Relaxed structures: Ta3NbC4

The amount of N in Ta3NbC4 was varied, by putting it in place of one C atom (site 4 of 5) in cells of 48 and 16 atoms. In each cell the atoms and the lattice relaxed.

Ta3NbC4 (R-3m), relaxed in r2SCAN:
{"group": "R-3m", "cell": {"a": 3.157, "c": 61.964}, "sites": [["C", "3a", 0, 0, 0], ["C", "3b", 0, 0, 0.5], ["C", "6c", 0, 0, 0.1251], ["C", "6c", 0, 0, 0.2498], ["C", "6c", 0, 0, 0.3755], ["Nb", "6c", 0, 0, 0.3124], ["Ta", "6c", 0, 0, 0.0626], ["Ta", "6c", 0, 0, 0.1875], ["Ta", "6c", 0, 0, 0.4377]]}

Ta3NbC4 (R-3m), relaxed in PBEsol:
{"group": "R-3m", "cell": {"a": 3.139, "c": 61.619}, "sites": [["C", "3a", 0, 0, 0], ["C", "3b", 0, 0, 0.5], ["C", "6c", 0, 0, 0.125], ["C", "6c", 0, 0, 0.2499], ["C", "6c", 0, 0, 0.3753], ["Nb", "6c", 0, 0, 0.3125], ["Ta", "6c", 0, 0, 0.0625], ["Ta", "6c", 0, 0, 0.1875], ["Ta", "6c", 0, 0, 0.4376]]}

Ta3NbC4 (R-3m), relaxed in r2SCAN+SOC:
{"group": "R-3m", "cell": {"a": 3.156, "c": 61.946}, "sites": [["C", "3a", 0, 0, 0], ["C", "3b", 0, 0, 0.5], ["C", "6c", 0, 0, 0.1251], ["C", "6c", 0, 0, 0.2498], ["C", "6c", 0, 0, 0.3755], ["Nb", "6c", 0, 0, 0.3124], ["Ta", "6c", 0, 0, 0.0626], ["Ta", "6c", 0, 0, 0.1875], ["Ta", "6c", 0, 0, 0.4377]]}

Ta3NbC4 (R-3m), relaxed in HSE06:
{"group": "R-3m", "cell": {"a": 3.144, "c": 61.737}, "sites": [["C", "3a", 0, 0, 0], ["C", "3b", 0, 0, 0.5], ["C", "6c", 0, 0, 0.125], ["C", "6c", 0, 0, 0.25], ["C", "6c", 0, 0, 0.3752], ["Nb", "6c", 0, 0, 0.3125], ["Ta", "6c", 0, 0, 0.0624], ["Ta", "6c", 0, 0, 0.1875], ["Ta", "6c", 0, 0, 0.4376]]}

Ta3NbC4 (R-3m), relaxed in HSE12:
{"group": "R-3m", "cell": {"a": 3.141, "c": 61.678}, "sites": [["C", "3a", 0, 0, 0], ["C", "3b", 0, 0, 0.5], ["C", "6c", 0, 0, 0.125], ["C", "6c", 0, 0, 0.25], ["C", "6c", 0, 0, 0.3752], ["Nb", "6c", 0, 0, 0.3125], ["Ta", "6c", 0, 0, 0.0624], ["Ta", "6c", 0, 0, 0.1875], ["Ta", "6c", 0, 0, 0.4376]]}

N substituting for C (site 4 of 5) in Ta3NbC4 (R-3m), 4.17% N, relaxed in r2SCAN:
48
Lattice="-4.7346 -2.7335 -0.0018 0.0008 -5.4686 -0.0009 1.5842 0.9146 20.6453" pbc="T T T"
C -3.156 -5.468 0.002
C -1.578 -2.734 0.003
Nb -1.572 -4.56 1.287
Nb -3.166 -1.828 1.286
Nb 0 -1.817 1.288
C -3.158 -3.643 2.613
C 0.002 -3.649 2.614
C -1.575 -0.91 2.612
Ta -3.153 -5.466 3.853
Ta -1.574 -2.733 3.854
Ta 0.003 0.002 3.939
C -1.571 -4.56 5.181
C -3.159 -1.824 5.181
C 0.001 -1.816 5.182
Ta -3.091 -3.685 6.441
Ta -0.001 -3.569 6.442
Ta -1.643 -0.949 6.444
C -3.154 -5.467 7.746
C -1.576 -2.732 7.747
N 0.003 0.002 7.748
Ta -3.089 -1.784 9.049
Ta -1.637 -4.517 9.052
Ta 0.005 -1.894 9.053
C 0.004 -3.651 10.31
C -3.159 -3.64 10.31
C -1.57 -0.906 10.31
Ta -3.154 -5.467 11.633
Ta -1.576 -2.733 11.634
Ta 0.001 0.001 11.551
C -1.569 -4.558 12.893
C -3.157 -1.823 12.895
C 0.004 -1.814 12.894
Ta 0.006 -3.651 14.182
Ta -3.158 -3.638 14.181
Ta -1.563 -0.902 14.183
C -3.151 -5.466 15.469
C -1.574 -2.731 15.47
C 0.005 0.003 15.476
Ta -1.576 -4.554 16.762
Ta -3.152 -1.82 16.763
Ta 0.004 -1.823 16.763
C -3.152 -3.641 18.032
C 0.007 -3.644 18.033
C -1.573 -0.908 18.032
Nb -3.15 -5.46 19.356
Nb -1.568 -2.733 19.356
Nb 0.004 0.002 19.358
C 1.584 0.914 20.643

N substituting for C (site 4 of 5) in Ta3NbC4 (R-3m), 4.17% N, relaxed in PBEsol:
48
Lattice="-4.7082 -2.7183 -0.0021 0.0011 -5.4384 -0.001 1.5762 0.91 20.5266" pbc="T T T"
C -3.138 -5.438 0.001
C -1.569 -2.718 0.002
C -0.001 0 0
Nb -1.568 -4.531 1.279
Nb -3.143 -1.815 1.278
Nb 0.002 -1.812 1.28
C -3.141 -3.622 2.589
C 0.002 -3.629 2.59
C -1.566 -0.904 2.588
Ta -3.136 -5.436 3.839
Ta -1.566 -2.719 3.84
Ta 0.003 0.002 3.893
C -1.563 -4.534 5.145
C -3.141 -1.813 5.145
C 0.001 -1.807 5.146
Ta -3.089 -3.654 6.406
Ta 0 -3.569 6.407
Ta -1.616 -0.933 6.408
C -3.135 -5.437 7.699
C -1.567 -2.717 7.7
N 0.003 0.002 7.701
Ta -1.612 -4.502 8.993
Ta 0.005 -1.865 8.994
Ta -3.088 -1.783 8.991
C -3.14 -3.62 10.251
C 0.005 -3.629 10.253
C -1.562 -0.902 10.252
Ta 0.002 0.001 11.504
Ta -3.135 -5.437 11.553
Ta -1.566 -2.717 11.554
C -1.56 -4.532 12.82
C -3.138 -1.812 12.821
C 0.005 -1.805 12.821
Ta -3.135 -3.62 14.103
Ta 0.006 -3.625 14.104
Ta -1.559 -0.9 14.105
C -3.133 -5.435 15.384
C -1.564 -2.716 15.386
C 0.006 0.003 15.389
Ta -1.566 -4.528 16.67
Ta -3.133 -1.809 16.671
Ta 0.005 -1.813 16.671
C -3.133 -3.62 17.938
C 0.008 -3.624 17.939
C -1.564 -0.903 17.939
Nb -3.131 -5.429 19.246
Nb -1.558 -2.717 19.247
Nb 0.004 0.002 19.248

N substituting for C (site 4 of 5) in Ta3NbC4 (R-3m), 4.17% N, relaxed in r2SCAN+SOC:
48
Lattice="-4.7334 -2.7328 -0.0018 0.0008 -5.4671 -0.0009 1.5836 0.9143 20.6388" pbc="T T T"
C -3.155 -5.467 0.002
C -1.577 -2.733 0.003
Nb -1.572 -4.559 1.287
Nb -3.165 -1.827 1.286
Nb 0 -1.816 1.287
C -3.157 -3.642 2.613
C 0.002 -3.648 2.614
C -1.575 -0.909 2.612
Ta -3.152 -5.464 3.853
Ta -1.574 -2.732 3.854
Ta 0.003 0.002 3.939
C -1.57 -4.559 5.18
C -3.159 -1.824 5.18
C 0.001 -1.814 5.181
Ta -3.089 -3.685 6.439
Ta -0.001 -3.567 6.44
Ta -1.644 -0.949 6.442
C -3.153 -5.466 7.744
C -1.576 -2.732 7.745
N 0.003 0.002 7.746
Ta -3.087 -1.783 9.047
Ta -1.637 -4.515 9.05
Ta 0.005 -1.895 9.051
C 0.004 -3.651 10.307
C -3.159 -3.638 10.306
C -1.569 -0.906 10.307
Ta 0.001 0.001 11.546
Ta -3.153 -5.466 11.629
Ta -1.576 -2.732 11.63
C -1.568 -4.557 12.889
C -3.157 -1.822 12.89
C 0.004 -1.814 12.889
Ta 0.006 -3.65 14.177
Ta -3.157 -3.637 14.176
Ta -1.562 -0.902 14.179
C -3.151 -5.465 15.463
C -1.574 -2.731 15.464
C 0.005 0.003 15.471
Ta -1.575 -4.553 16.756
Ta -3.152 -1.82 16.757
Ta 0.004 -1.822 16.757
C -3.151 -3.64 18.025
C 0.006 -3.643 18.026
C -1.573 -0.908 18.026
Nb -3.149 -5.459 19.349
Nb -1.567 -2.732 19.35
Nb 0.004 0.003 19.352
C 1.583 0.914 20.636

N substituting for C (site 4 of 5) in Ta3NbC4 (R-3m), 4.17% N, relaxed in HSE06:
48
Lattice="-4.7163 -2.723 -0.0017 0.0009 -5.4476 -0.0009 1.5777 0.9109 20.5662" pbc="T T T"
C -3.144 -5.447 0.002
C -1.572 -2.724 0.003
Nb -1.565 -4.543 1.278
Nb -3.154 -1.821 1.277
Nb 0.001 -1.809 1.279
C -3.147 -3.629 2.589
C 0.001 -3.636 2.59
C -1.568 -0.905 2.588
Ta -3.141 -5.446 3.827
Ta -1.569 -2.722 3.828
Ta 0.003 0.002 3.914
C -1.566 -4.542 5.154
C -3.147 -1.817 5.154
C 0.001 -1.809 5.154
Ta -3.079 -3.67 6.413
Ta -0.001 -3.556 6.414
Ta -1.637 -0.945 6.417
C -3.142 -5.446 7.713
C -1.57 -2.722 7.714
N 0.003 0.002 7.714
Ta -1.63 -4.5 9.014
Ta 0.005 -1.886 9.014
Ta -3.078 -1.777 9.009
C -3.146 -3.626 10.27
C 0.004 -3.636 10.271
C -1.565 -0.903 10.271
Ta 0.002 0.001 11.508
Ta -3.142 -5.447 11.593
Ta -1.571 -2.722 11.594
C -1.562 -4.541 12.847
C -3.146 -1.816 12.85
C 0.004 -1.807 12.848
Ta -3.148 -3.623 14.13
Ta 0.006 -3.639 14.131
Ta -1.555 -0.898 14.133
C -3.139 -5.445 15.417
C -1.568 -2.721 15.418
C 0.005 0.003 15.426
Ta -1.568 -4.537 16.709
Ta -3.142 -1.814 16.709
Ta 0.004 -1.814 16.709
C -3.14 -3.627 17.977
C 0.007 -3.63 17.978
C -1.567 -0.905 17.977
Nb -3.138 -5.439 19.285
Nb -1.563 -2.723 19.286
Nb 0.004 0.003 19.29
C 1.578 0.911 20.563

N substituting for C (site 4 of 5) in Ta3NbC4 (R-3m), 4.17% N, relaxed in HSE12:
48
Lattice="-4.7116 -2.7202 -0.0015 0.0009 -5.442 -0.0008 1.5755 0.9096 20.5466" pbc="T T T"
C -3.141 -5.441 0.003
C -1.57 -2.721 0.004
Nb -1.562 -4.538 1.278
Nb -3.153 -1.82 1.277
Nb 0.001 -1.805 1.279
C -3.145 -3.625 2.586
C 0.001 -3.633 2.587
C -1.566 -0.904 2.584
Ta -3.137 -5.44 3.818
Ta -1.568 -2.719 3.819
Ta 0.003 0.002 3.914
C -1.564 -4.538 5.149
C -3.144 -1.815 5.149
C 0.001 -1.808 5.15
Ta -3.072 -3.669 6.408
Ta -0.001 -3.548 6.408
Ta -1.64 -0.947 6.412
C -3.139 -5.441 7.706
C -1.569 -2.72 7.706
N 0.003 0.002 7.706
Ta -1.633 -4.493 9.005
Ta 0.005 -1.89 9.006
Ta -3.071 -1.773 9
C -3.143 -3.622 10.26
C 0.004 -3.633 10.261
C -1.564 -0.903 10.261
Ta 0.001 0.001 11.492
Ta -3.139 -5.442 11.589
Ta -1.57 -2.72 11.59
C -1.56 -4.537 12.835
C -3.144 -1.815 12.839
C 0.003 -1.804 12.836
Ta -3.148 -3.618 14.115
Ta 0.005 -3.639 14.116
Ta -1.551 -0.895 14.117
C -3.137 -5.439 15.403
C -1.566 -2.719 15.404
C 0.004 0.002 15.413
Ta -1.565 -4.533 16.695
Ta -3.141 -1.813 16.695
Ta 0.004 -1.811 16.696
C -3.137 -3.624 17.96
C 0.006 -3.627 17.961
C -1.566 -0.904 17.961
Nb -3.136 -5.434 19.265
Nb -1.562 -2.721 19.266
Nb 0.004 0.002 19.273
C -3.136 -1.81 20.541

N substituting for C (site 4 of 5) in Ta3NbC4 (R-3m), 12.5% N, relaxed in r2SCAN:
16
Lattice="1.5778 2.7328 0 -1.5778 2.7328 0 0 -1.8218 20.5986" pbc="T T T"
C 0 0 0.008
Nb 0 3.644 1.27
C 0 1.822 2.614
Ta 0 0 3.92
C 0 3.644 5.181
Ta 0 1.822 6.379
N 0 0 7.731
Ta 0 3.644 9.082
C 0 1.822 10.278
Ta 0 0 11.534
C 0 3.644 12.858
Ta 0 1.822 14.165
C 0 0 15.432
Ta 0 3.644 16.709
C 0 1.822 17.994
Nb 0 0 19.335

N substituting for C (site 4 of 5) in Ta3NbC4 (R-3m), 12.5% N, relaxed in PBEsol:
16
Lattice="1.5693 2.7182 0 -1.5693 2.7182 0 0 -1.8121 20.4658" pbc="T T T"
C 0 0 0.008
Nb 0 3.624 1.273
C 0 1.812 2.594
Ta 0 0 3.881
C 0 3.624 5.146
Ta 0 1.812 6.364
N 0 0 7.678
Ta 0 3.624 8.993
C 0 1.812 10.208
Ta 0 0 11.469
C 0 3.624 12.772
Ta 0 1.812 14.067
C 0 0 15.336
Ta 0 3.624 16.609
C 0 1.812 17.888
Nb 0 0 19.206

N substituting for C (site 4 of 5) in Ta3NbC4 (R-3m), 12.5% N, relaxed in r2SCAN+SOC:
16
Lattice="1.5774 2.7321 0 -1.5774 2.7321 0 0 -1.8214 20.5977" pbc="T T T"
C 0 0 0.007
Nb 0 3.643 1.269
C 0 1.821 2.613
Ta 0 0 3.92
C 0 3.643 5.18
Ta 0 1.821 6.375
N 0 0 7.731
Ta 0 3.643 9.086
C 0 1.821 10.278
Ta 0 0 11.534
C 0 3.643 12.859
Ta 0 1.821 14.166
C 0 0 15.431
Ta 0 3.643 16.707
C 0 1.821 17.992
Nb 0 0 19.334

N substituting for C (site 4 of 5) in Ta3NbC4 (R-3m), 12.5% N, relaxed in HSE06:
16
Lattice="1.5718 2.7224 0 -1.5718 2.7224 0 0 -1.8149 20.5138" pbc="T T T"
C 0 0 0.009
Nb 0 3.63 1.26
C 0 1.815 2.59
Ta 0 0 3.897
C 0 3.63 5.15
Ta 0 1.815 6.351
N 0 0 7.695
Ta 0 3.63 9.038
C 0 1.815 10.236
Ta 0 0 11.485
C 0 3.63 12.808
Ta 0 1.815 14.113
C 0 0 15.376
Ta 0 3.63 16.649
C 0 1.815 17.933
Nb 0 0 19.262

N substituting for C (site 4 of 5) in Ta3NbC4 (R-3m), 12.5% N, relaxed in HSE12:
16
Lattice="1.5703 2.7198 0 -1.5703 2.7198 0 0 -1.8132 20.496" pbc="T T T"
C 0 0 0.009
Nb 0 3.626 1.252
C 0 1.813 2.584
Ta 0 0 3.898
C 0 3.626 5.142
Ta 0 1.813 6.337
N 0 0 7.689
Ta 0 3.626 9.039
C 0 1.813 10.229
Ta 0 0 11.472
C 0 3.626 12.8
Ta 0 1.813 14.104
C 0 0 15.364
Ta 0 3.626 16.635
C 0 1.813 17.919
Nb 0 0 19.249
